MgZn3Sn2Si2O12 (R3)

MgZn3Sn2Si2O12 was built from Zn2GeSiO6 (R3; itself made from ZnGeO3 by substitution) by replacing Ge by Sn, then replacing 25% of the Zn by Mg in an ordered pattern.

How was it computed?
The geometry is from PBEsol (VASP, 520 eV cutoff) under symmetry constraints. Values from the machine-learned potential MACE-MPA-0+D3(BJ) follow a separate relaxation.

Computing times, on virtual CPUs of a shared server
Method | k-points | One run
PBEsol (VASP) | 5×5×5 | 4.3 min on 2 CPUs
MACE-MPA-0+D3(BJ) | n/a | 1.3 s on 1 CPU
One run is the wall time to compute the 20-atom cell from scratch, at fixed geometry with those k-points, plus any analysis of its bands, orbitals and charges, which differs between methods.

Where are the atoms?
data_MgZn3Sn2Si2O12
_symmetry_space_group_name_H-M 'R3'
_symmetry_Int_Tables_number 146
_cell_length_a 5.074
_cell_length_b 5.074
_cell_length_c 27.391
_cell_angle_alpha 90
_cell_angle_beta 90
_cell_angle_gamma 120
loop_
_atom_site_label
_atom_site_fract_x
_atom_site_fract_y
_atom_site_fract_z
O1 0.3043 0.3511 0.1221
O2 0.6355 0.0174 0.2885
O3 0.0511 0.3874 0.045
O4 0.3852 0.0547 0.2113
Si1 0 0 0.9223
Si2 0 0 0.4223
Mg1 0 0 0.8188
Zn1 0 0 0.3159
Zn2 0 0 0.6849
Zn3 0 0 0.1837
Sn1 0 0 0.5756
Sn2 0 0 0.076

Mg has 6 O at 2.06 to 2.16 Å; Zn has 6 O at 1.97 to 2.40 Å; Si has 6 O at 1.78 to 1.87 Å.

What does the calculation predict?
Band gap (eV): PBEsol gives 2.56
Formation energy (eV/atom): PBEsol gives −2.063, MACE-MPA-0+D3(BJ) gives −2.167
Volume per atom (Å³): PBEsol gives 10.18, MACE-MPA-0+D3(BJ) gives 10.33
Bulk modulus (GPa): MACE-MPA-0+D3(BJ) gives 152
Harmonic-mean electron mass (m_e): PBEsol gives 0.273

In PBEsol the gap is indirect; the valence edge is mainly O p.

What is known of its stability?
At 0 K, MACE-MPA-0+D3(BJ) finds no imaginary vibration in a supercell of 80 atoms.